Relaxed structures: NbB

In NbB, every B atom was replaced by C, Al, P or Ga. Each began in the structure of NbB, and the atoms and the lattice relaxed within its symmetry.

NbB (Cmcm), relaxed in vdW-DF3-opt2 (Quantum ESPRESSO):
{"group": "Cmcm", "cell": {"a": 3.294, "b": 8.729, "c": 3.166}, "sites": [["B", "4c", 0, 0.4412, 0.75], ["Nb", "4c", 0, 0.1457, 0.75]]}

NbB (Cmcm), relaxed in HSEsol (our DFT code):
{"group": "Cmcm", "cell": {"a": 3.265, "b": 8.657, "c": 3.145}, "sites": [["B", "4c", 0, 0.4408, 0.75], ["Nb", "4c", 0, 0.1453, 0.75]]}

NbC (Cmcm), unstable to distortion according to a learned potential, relaxed in r2SCAN (our DFT code):
{"group": "Cmcm", "cell": {"a": 3.121, "b": 10.266, "c": 3.105}, "sites": [["C", "4c", 0, 0.3582, 0.75], ["Nb", "4c", 0, 0.1466, 0.75]]}

NbC (Cmcm), unstable to distortion according to a learned potential, relaxed in vdW-DF3-opt2 (Quantum ESPRESSO):
{"group": "Cmcm", "cell": {"a": 3.114, "b": 10.076, "c": 3.104}, "sites": [["C", "4c", 0, 0.3614, 0.75], ["Nb", "4c", 0, 0.1447, 0.75]]}

NbC (Cmcm), unstable to distortion according to a learned potential, relaxed in r2SCAN+SOC (our DFT code):
{"group": "Cmcm", "cell": {"a": 3.12, "b": 10.26, "c": 3.106}, "sites": [["C", "4c", 0, 0.3582, 0.75], ["Nb", "4c", 0, 0.1466, 0.75]]}

NbC (Cmcm), unstable to distortion according to a learned potential, relaxed in HSE06 (our DFT code):
{"group": "Cmcm", "cell": {"a": 3.105, "b": 10.18, "c": 3.081}, "sites": [["C", "4c", 0, 0.359, 0.75], ["Nb", "4c", 0, 0.1463, 0.75]]}

NbC (Cmcm), unstable to distortion according to a learned potential, relaxed in HSEsol (our DFT code):
{"group": "Cmcm", "cell": {"a": 3.09, "b": 10.067, "c": 3.069}, "sites": [["C", "4c", 0, 0.3601, 0.75], ["Nb", "4c", 0, 0.1456, 0.75]]}

NbAl (Cmcm), relaxed in vdW-DF3-opt2 (Quantum ESPRESSO):
{"group": "Cmcm", "cell": {"a": 3.417, "b": 10.172, "c": 3.885}, "sites": [["Al", "4c", 0, 0.4232, 0.25], ["Nb", "4c", 0, 0.1603, 0.25]]}

NbAl (Cmcm), relaxed in r2SCAN+SOC (our DFT code):
{"group": "Cmcm", "cell": {"a": 3.446, "b": 10.116, "c": 3.868}, "sites": [["Al", "4c", 0, 0.4231, 0.25], ["Nb", "4c", 0, 0.1584, 0.25]]}

NbAl (Cmcm), relaxed in HSE06 (our DFT code):
{"group": "Cmcm", "cell": {"a": 3.44, "b": 10.087, "c": 3.845}, "sites": [["Al", "4c", 0, 0.4228, 0.25], ["Nb", "4c", 0, 0.159, 0.25]]}

NbAl (Cmcm), relaxed in HSEsol (our DFT code):
{"group": "Cmcm", "cell": {"a": 3.416, "b": 10.039, "c": 3.825}, "sites": [["Al", "4c", 0, 0.4228, 0.25], ["Nb", "4c", 0, 0.1591, 0.25]]}

NbP (Cmcm), relaxed in r2SCAN (our DFT code):
{"group": "Cmcm", "cell": {"a": 3.202, "b": 8.918, "c": 4.328}, "sites": [["Nb", "4c", 0, 0.1218, 0.25], ["P", "4c", 0, 0.4044, 0.25]]}

NbP (Cmcm), relaxed in vdW-DF3-opt2 (Quantum ESPRESSO):
{"group": "Cmcm", "cell": {"a": 3.18, "b": 8.923, "c": 4.318}, "sites": [["Nb", "4c", 0, 0.1259, 0.25], ["P", "4c", 0, 0.4059, 0.25]]}

NbP (Cmcm), relaxed in r2SCAN+SOC (our DFT code):
{"group": "Cmcm", "cell": {"a": 3.202, "b": 8.921, "c": 4.327}, "sites": [["Nb", "4c", 0, 0.1216, 0.25], ["P", "4c", 0, 0.4042, 0.25]]}

NbP (Cmcm), relaxed in HSE06 (our DFT code):
{"group": "Cmcm", "cell": {"a": 3.168, "b": 8.837, "c": 4.301}, "sites": [["Nb", "4c", 0, 0.1267, 0.25], ["P", "4c", 0, 0.408, 0.25]]}

NbP (Cmcm), relaxed in HSEsol (our DFT code):
{"group": "Cmcm", "cell": {"a": 3.148, "b": 8.787, "c": 4.268}, "sites": [["Nb", "4c", 0, 0.1283, 0.25], ["P", "4c", 0, 0.409, 0.25]]}

NbGa (Cmcm), relaxed in LDA (VASP):
{"group": "Cmcm", "cell": {"a": 3.491, "b": 9.795, "c": 3.702}, "sites": [["Ga", "4c", 0, 0.4209, 0.25], ["Nb", "4c", 0, 0.1551, 0.25]]}

NbGa (Cmcm), relaxed in vdW-DF3-opt2 (Quantum ESPRESSO):
{"group": "Cmcm", "cell": {"a": 3.533, "b": 9.922, "c": 3.741}, "sites": [["Ga", "4c", 0, 0.4204, 0.25], ["Nb", "4c", 0, 0.1556, 0.25]]}

NbGa (Cmcm), relaxed in HSEsol (our DFT code):
{"group": "Cmcm", "cell": {"a": 3.493, "b": 9.86, "c": 3.721}, "sites": [["Ga", "4c", 0, 0.4213, 0.25], ["Nb", "4c", 0, 0.1567, 0.25]]}

NbC (Cmcm), held on the lattice of NbB, relaxed in r2SCAN (our DFT code):
{"group": "Cmcm", "cell": {"a": 3.297, "b": 8.745, "c": 3.168}, "sites": [["C", "4c", 0, 0.3741, 0.75], ["Nb", "4c", 0, 0.1367, 0.75]]}

NbC (Cmcm), held on the lattice of NbB, relaxed in vdW-DF3-opt2 (Quantum ESPRESSO):
{"group": "Cmcm", "cell": {"a": 3.294, "b": 8.729, "c": 3.166}, "sites": [["C", "4c", 0, 0.377, 0.75], ["Nb", "4c", 0, 0.1364, 0.75]]}

NbC (Cmcm), held on the lattice of NbB, relaxed in r2SCAN+SOC (our DFT code):
{"group": "Cmcm", "cell": {"a": 3.298, "b": 8.745, "c": 3.168}, "sites": [["C", "4c", 0, 0.3742, 0.75], ["Nb", "4c", 0, 0.1367, 0.75]]}

NbC (Cmcm), held on the lattice of NbB, relaxed in HSE06 (our DFT code):
{"group": "Cmcm", "cell": {"a": 3.282, "b": 8.698, "c": 3.157}, "sites": [["C", "4c", 0, 0.3754, 0.75], ["Nb", "4c", 0, 0.1376, 0.75]]}

NbC (Cmcm), held on the lattice of NbB, relaxed in HSEsol (our DFT code):
{"group": "Cmcm", "cell": {"a": 3.265, "b": 8.657, "c": 3.145}, "sites": [["C", "4c", 0, 0.3765, 0.75], ["Nb", "4c", 0, 0.1373, 0.75]]}
